Relaxed structures: Hf2CN

One point defect at a time was put into Hf2CN: C vacancy; N vacancy; Hf vacancy (next to 6 C). The perfect cell has 32 atoms. Its lattice was held, and the atoms relaxed.

A neutral C vacancy in Hf2CN (R-3m), 32-atom cell, relaxed in PBEsol (VASP):
{"group": "R3m", "cell": {"a": 6.445, "c": 31.479}, "sites": [["C", "3a", 0, 0, 0.1246], ["C", "9b", 0.0004, 0.5002, 0.8762], ["C", "9b", 0.167, 0.334, 0.457], ["Hf", "3a", 0, 0, 0.2489], ["Hf", "3a", 0, 0, 0.5005], ["Hf", "3a", 0, 0, 0.7512], ["Hf", "3a", 0, 0, 0.9991], ["Hf", "9b", 0.0004, 0.5002, 0.9996], ["Hf", "9b", 0.0082, 0.5041, 0.2512], ["Hf", "9b", 0.1671, 0.3342, 0.0836], ["Hf", "9b", 0.1705, 0.3411, 0.8324], ["N", "3a", 0, 0, 0.3734], ["N", "3a", 0, 0, 0.6255], ["N", "9b", 0.167, 0.334, 0.7066], ["N", "9b", 0.1673, 0.3346, 0.9602]]}

A neutral N vacancy in Hf2CN (R-3m), 32-atom cell, relaxed in PBEsol (VASP):
{"group": "R3m", "cell": {"a": 6.445, "c": 31.479}, "sites": [["C", "3a", 0, 0, 0.1238], ["C", "3a", 0, 0, 0.8769], ["C", "9b", 0.167, 0.334, 0.4569], ["C", "9b", 0.167, 0.3341, 0.2097], ["Hf", "3a", 0, 0, 0.2498], ["Hf", "3a", 0, 0, 0.5007], ["Hf", "3a", 0, 0, 0.7502], ["Hf", "3a", 0, 0, 0.9994], ["Hf", "9b", 0.0008, 0.5004, 0.7502], ["Hf", "9b", 0.0061, 0.5031, 0.0005], ["Hf", "9b", 0.1674, 0.3347, 0.8331], ["Hf", "9b", 0.1702, 0.3405, 0.5827], ["N", "3a", 0, 0, 0.373], ["N", "9b", 0.0004, 0.5002, 0.6264], ["N", "9b", 0.1674, 0.3347, 0.707]]}

A neutral Hf vacancy (next to 6 C) in Hf2CN (R-3m), 32-atom cell, relaxed in PBEsol (VASP):
{"group": "R-3m", "cell": {"a": 6.445, "c": 31.479}, "sites": [["C", "6c", 0, 0, 0.3758], ["C", "18h", 0.0091, 0.5045, 0.3781], ["Hf", "3b", 0, 0, 0.5], ["Hf", "6c", 0, 0, 0.2507], ["Hf", "9d", 0, 0.5, 0.5], ["Hf", "9e", 0, 0.5, 0], ["Hf", "18h", 0.0071, 0.5035, 0.7473], ["N", "6c", 0, 0, 0.1267], ["N", "18h", 0.001, 0.5005, 0.1279]]}
